Relaxed structures: Ba2CuO3

In Ba2CuO3, one Ba atom in 10 was replaced by Ti, Zr or Hf. All runs used one cell of 30 atoms, in which the atoms and the lattice relaxed.

Ti substituting for Ba in Ba2CuO3 (Immm), 1 in 10, spin-polarized, relaxed in r2SCAN:
30
Lattice="-7.6164 -4.3782 0 5.5555 -1.8995 6.5446 -5.5555 1.8995 6.5446" pbc="T T T"
O -7.486 -4.277 1.868
Ba -1.921 -2.147 1.946
Ba -5.566 -2.327 2.049
O -3.871 -4.262 3.04
O -9.426 -2.363 4.308
O 1.528 -2.418 4.522
O -1.653 -1.729 4.522
Ba -7.438 -4.359 4.639
Ba -3.652 -0.083 4.602
O -5.079 -2.529 4.753
Ti -3.871 -4.262 4.886
O -5.18 -4.854 6.083
O -2.562 -3.671 6.083
Cu -9.426 -2.363 6.335
Cu 1.772 -2.249 6.471
Cu -1.898 -1.897 6.471
O -5.618 -0.174 6.473
Cu -5.525 -2.183 6.552
Cu 5.4 -1.964 6.552
O -9.428 -0.484 6.663
O -1.809 0.137 6.663
Ba -3.871 -4.262 8.325
O -5.811 -2.348 8.413
O -1.838 -2.137 8.432
O 1.713 -2.01 8.432
Ba -3.759 -0.1 8.491
Ba -7.731 -4.298 8.593
Ba -2.029 -2.164 11.146
Ba -5.859 -2.267 11.183
O -8.218 -4.097 11.298

Ti substituting for Ba in Ba2CuO3 (Immm), 1 in 10, spin-polarized, relaxed in PBEsol:
30
Lattice="-7.5397 -4.336 0 5.5048 -1.8902 6.4674 -5.5048 1.8902 6.4674" pbc="T T T"
O -7.426 -4.239 1.854
Ba -1.902 -2.132 1.913
Ba -5.517 -2.297 2.021
O -3.83 -4.225 2.967
O -9.335 -2.335 4.269
O 1.522 -2.364 4.467
O -1.642 -1.75 4.467
Ba -7.375 -4.329 4.581
Ba -3.618 -0.1 4.555
O -5 -2.492 4.67
Ti -3.83 -4.225 4.815
O -5.166 -4.74 6.032
O -2.494 -3.71 6.032
Cu -9.335 -2.335 6.246
Cu 1.741 -2.203 6.412
Cu -1.861 -1.91 6.412
O -5.565 -0.167 6.398
Cu -5.449 -2.179 6.466
Cu 5.329 -1.935 6.466
O -9.338 -0.481 6.578
O -1.791 0.148 6.578
Ba -3.83 -4.225 8.235
O -5.738 -2.32 8.322
O -1.816 -2.117 8.362
O 1.697 -1.997 8.362
Ba -3.723 -0.092 8.381
Ba -7.647 -4.262 8.488
Ba -5.789 -2.231 11.049
Ba -2.007 -2.124 11.022
O -8.164 -4.068 11.137

Ti substituting for Ba in Ba2CuO3 (Immm), 1 in 10, spin-polarized, relaxed in HSE06:
30
Lattice="-7.6141 -4.3937 0 5.5468 -1.8941 6.5547 -5.5468 1.8941 6.5547" pbc="T T T"
O -7.455 -4.283 1.872
Ba -1.911 -2.15 1.952
Ba -5.539 -2.343 2.076
O -3.873 -4.273 3.067
O -9.419 -2.379 4.275
O 1.515 -2.448 4.529
O -1.645 -1.703 4.529
Ba -7.444 -4.367 4.637
Ba -3.633 -0.071 4.599
O -5.085 -2.548 4.763
Ti -3.873 -4.273 4.895
O -5.166 -4.897 6.07
O -2.579 -3.649 6.07
Cu -9.419 -2.379 6.354
Cu 1.784 -2.26 6.473
Cu -1.915 -1.891 6.473
O -5.612 -0.182 6.48
Cu -5.534 -2.197 6.564
Cu 5.403 -1.954 6.564
O -9.406 -0.476 6.708
O -1.819 0.112 6.708
Ba -3.873 -4.273 8.326
O -5.837 -2.368 8.427
O -1.846 -2.154 8.439
O 1.715 -1.997 8.439
Ba -3.767 -0.107 8.506
Ba -7.752 -4.308 8.63
Ba -5.848 -2.284 11.192
Ba -2.045 -2.187 11.154
O -8.207 -4.103 11.317

Zr substituting for Ba in Ba2CuO3 (Immm), 1 in 10, relaxed in r2SCAN:
30
Lattice="-7.3078 -4.0452 0 5.4791 -2.0196 6.7308 -5.4791 2.0196 6.7308" pbc="T T T"
Ba -5.462 -2.084 1.936
Ba -1.899 -2.112 1.933
O -0.027 -0.077 1.956
O -3.655 -4.044 2.987
O -9.134 -2.024 4.432
O -5.183 -2.257 4.747
Ba -3.627 -0.034 4.726
Ba -7.258 -4.028 4.758
O -2.152 -2.268 4.819
O 2.151 -1.774 4.819
Zr -3.655 -4.044 4.949
Cu -9.134 -2.024 6.499
O -2.091 -4.132 6.605
O -5.218 -3.956 6.605
O -5.48 -0.002 6.613
Cu -5.342 -1.999 6.7
Cu 5.341 -2.044 6.7
O -9.192 -0.162 6.71
O -1.767 0.158 6.71
Cu -1.926 -2.075 6.752
Cu 1.924 -1.968 6.752
Ba -7.326 -3.985 8.667
Ba -3.655 -4.044 8.675
O -1.751 -2.027 8.685
O 1.749 -2.016 8.685
O -5.453 -1.946 8.687
Ba -3.581 0.089 8.664
O -7.605 -3.811 11.477
Ba -5.531 -2.041 11.489
Ba -1.853 -1.99 11.457

Zr substituting for Ba in Ba2CuO3 (Immm), 1 in 10, relaxed in PBEsol:
30
Lattice="-7.2365 -4.0122 0 5.4278 -2.0071 6.651 -5.4278 2.0071 6.651" pbc="T T T"
Ba -5.412 -2.067 1.915
Ba -1.88 -2.099 1.916
O -0.031 -0.074 1.952
O -3.618 -4.013 2.925
O -9.046 -2.005 4.38
Ba -7.187 -4 4.698
O -5.134 -2.245 4.68
O -2.128 -2.244 4.747
O 2.128 -1.769 4.747
Ba -3.595 -0.036 4.669
Zr -3.618 -4.013 4.888
Cu -9.046 -2.005 6.407
O -2.057 -4.086 6.524
O -5.179 -3.94 6.524
O -5.428 0.001 6.541
Cu -5.29 -1.984 6.625
Cu 5.29 -2.029 6.625
O -9.102 -0.146 6.633
O -1.753 0.148 6.633
Cu -1.909 -2.043 6.673
Cu 1.91 -1.97 6.673
Ba -7.252 -3.952 8.566
Ba -3.618 -4.013 8.57
O -1.734 -2.007 8.598
O 1.734 -2.006 8.598
O -5.397 -1.932 8.603
Ba -3.548 0.093 8.567
O -7.53 -3.773 11.331
Ba -5.477 -2.018 11.349
Ba -1.832 -1.97 11.32

Zr substituting for Ba in Ba2CuO3 (Immm), 1 in 10, relaxed in HSE06:
30
Lattice="-7.275 -4.1123 0 5.4449 -2.0358 6.7152 -5.4449 2.0358 6.7152" pbc="T T T"
Ba -1.916 -2.152 1.938
Ba -5.448 -2.091 1.935
O -0.016 -0.108 1.905
O -3.642 -4.104 3.012
O -9.087 -2.068 4.361
O -5.247 -2.183 4.724
Ba -3.569 -0.035 4.716
Ba -7.216 -4.033 4.763
O -2.199 -2.373 4.848
O 2.19 -1.723 4.848
Zr -3.642 -4.104 4.954
Cu -9.087 -2.068 6.533
O -2.106 -4.343 6.556
O -5.178 -3.865 6.556
O -5.449 -0.012 6.601
Cu -5.332 -1.974 6.659
O -9.18 -0.226 6.714
O -1.719 0.202 6.714
Cu -1.932 -2.129 6.751
Cu 1.923 -1.967 6.751
Ba -7.281 -4.082 8.65
Ba -3.642 -4.104 8.625
O -5.438 -1.952 8.62
O -1.754 -2.066 8.673
O 1.745 -2.03 8.673
Ba -3.538 0.092 8.653
O -7.482 -3.989 11.439
Ba -1.885 -2.025 11.431
Ba -5.513 -2.139 11.479
Cu -0.122 -0.086 13.374

Hf substituting for Ba in Ba2CuO3 (Immm), 1 in 10, relaxed in r2SCAN:
30
Lattice="-7.5436 -4.1907 0.0429 5.5984 -2.0588 6.5774 -5.6518 2.0142 6.6078" pbc="T T T"
Ba -1.921 -2.167 1.918
O -7.519 -4.203 2.003
Ba -5.601 -2.129 1.971
O -3.87 -4.25 2.992
O -9.588 -2.28 4.392
O -5.853 -1.85 4.587
Ba -3.766 -0.098 4.623
Ba -7.291 -4.098 4.667
O -2.305 -2.401 4.696
O 1.522 -2.198 4.707
Hf -3.379 -4.13 4.894
O -4.927 -3.89 6.097
Cu -9.38 -2.382 6.386
Cu -5.601 -1.972 6.494
O -1.817 -0.067 6.503
O -1.928 -4.193 6.585
Cu 1.633 -2.069 6.578
O -5.659 0.072 6.6
Cu -2.002 -6.223 6.677
Cu -1.941 -2.114 6.666
O -9.35 -0.589 6.755
O -5.73 -2.137 8.441
O 1.707 -1.988 8.444
Ba -3.837 -4.184 8.459
Ba -7.663 -4.165 8.578
O -1.911 -2.06 8.592
Ba -3.772 -0.003 8.578
Ba -5.588 -2.25 11.335
Ba -2.029 -2.047 11.314
O -7.986 -3.957 11.373

Hf substituting for Ba in Ba2CuO3 (Immm), 1 in 10, relaxed in PBEsol:
30
Lattice="-7.4573 -4.1512 0.0384 5.5393 -2.042 6.5098 -5.5875 2.0021 6.5374" pbc="T T T"
Ba -5.533 -2.104 1.943
Ba -1.895 -2.148 1.901
O -7.438 -4.165 1.987
O -3.819 -4.207 2.929
O -9.477 -2.246 4.34
O -5.764 -1.855 4.529
Ba -7.222 -4.063 4.611
O -2.28 -2.369 4.64
O 1.529 -2.169 4.638
Ba -3.723 -0.09 4.577
Hf -3.363 -4.092 4.837
O -4.916 -3.883 6.057
Cu -9.27 -2.341 6.318
Cu -5.532 -1.97 6.435
O -1.793 -0.06 6.437
O -1.904 -4.149 6.507
Cu 1.635 -2.041 6.505
O -5.595 0.061 6.53
Cu -1.98 -6.168 6.601
Cu -1.921 -2.09 6.594
O -9.238 -0.551 6.677
Ba -3.786 -4.145 8.373
O -5.656 -2.112 8.376
O 1.692 -1.97 8.37
Ba -7.566 -4.119 8.481
O -1.884 -2.043 8.512
Ba -3.723 0.003 8.485
O -7.895 -3.916 11.237
Ba -5.522 -2.214 11.208
Ba -1.992 -2.034 11.191

Hf substituting for Ba in Ba2CuO3 (Immm), 1 in 10, relaxed in HSE06:
30
Lattice="-7.532 -4.1934 0.0532 5.5793 -2.0572 6.5998 -5.6484 2.0091 6.6427" pbc="T T T"
Ba -1.924 -2.192 1.922
O -7.492 -4.214 2.006
Ba -5.584 -2.121 1.997
O -3.882 -4.267 3.034
O -9.63 -2.27 4.365
O -5.854 -1.822 4.613
Ba -7.275 -4.093 4.69
O -2.31 -2.408 4.722
O 1.477 -2.201 4.715
Ba -3.722 -0.085 4.651
Hf -3.375 -4.129 4.922
O -4.924 -3.867 6.113
Cu -9.34 -2.394 6.463
Cu -5.605 -1.958 6.51
O -1.773 -0.084 6.54
O -1.929 -4.203 6.629
Cu 1.608 -2.081 6.604
O -5.659 0.074 6.635
Cu -2.007 -6.222 6.717
Cu -1.94 -2.122 6.697
O -9.333 -0.581 6.806
O -5.742 -2.134 8.444
Ba -3.86 -4.188 8.488
O 1.675 -1.986 8.485
Ba -7.672 -4.188 8.636
O -1.931 -2.067 8.635
Ba -3.776 -0.01 8.628
Ba -5.569 -2.281 11.412
Ba -2.052 -2.055 11.366
O -7.995 -3.969 11.464
